Relaxed structures: SnF2

In SnF2, every Sn atom was replaced by Ge or Pb. Each began in the structure of SnF2, and the atoms and the lattice relaxed within its symmetry.

SnF2 (P212121), relaxed in PBE (CP2K):
{"group": "P2_12_12_1", "cell": {"a": 5.278, "b": 5.289, "c": 8.317}, "sites": [["F", "4a", 0.0059, 0.8561, 0.4438], ["F", "4a", 0.1047, 0.7566, 0.8064], ["Sn", "4a", 0.2403, 0.9906, 0.1251]]}

GeF2 (P212121), relaxed in PBEsol (Quantum ESPRESSO) (doubtful):
{"group": "P2_12_12_1", "cell": {"a": 4.927, "b": 4.955, "c": 7.968}, "sites": [["F", "4a", 0.0155, 0.3632, 0.0366], ["F", "4a", 0.11, 0.7388, 0.7873], ["Ge", "4a", 0.236, 0.986, 0.6247]]}

PbF2 (started in P41212), relaxed in PBE (CP2K):
{"group": "P2_12_12_1", "cell": {"a": 5.493, "b": 5.499, "c": 8.077}, "sites": [["F", "4a", 0.0321, 0.1599, 0.5906], ["F", "4a", 0.0921, 0.219, 0.1588], ["Pb", "4a", 0.2323, 0.0178, 0.875]]}

PbF2 (P212121), held on the lattice of SnF2, relaxed in PBEsol (Quantum ESPRESSO):
{"group": "P2_12_12_1", "cell": {"a": 5.041, "b": 5.064, "c": 8.199}, "sites": [["F", "4a", 0.0073, 0.8717, 0.4267], ["F", "4a", 0.1179, 0.7619, 0.8241], ["Pb", "4a", 0.2086, 0.96, 0.1246]]}

PbF2 (P212121), held on the lattice of SnF2, relaxed in PBE (CP2K):
{"group": "P2_12_12_1", "cell": {"a": 5.281, "b": 5.286, "c": 8.32}, "sites": [["F", "4a", 0.0205, 0.8582, 0.417], ["F", "4a", 0.1087, 0.7697, 0.833], ["Pb", "4a", 0.2223, 0.9724, 0.1251]]}
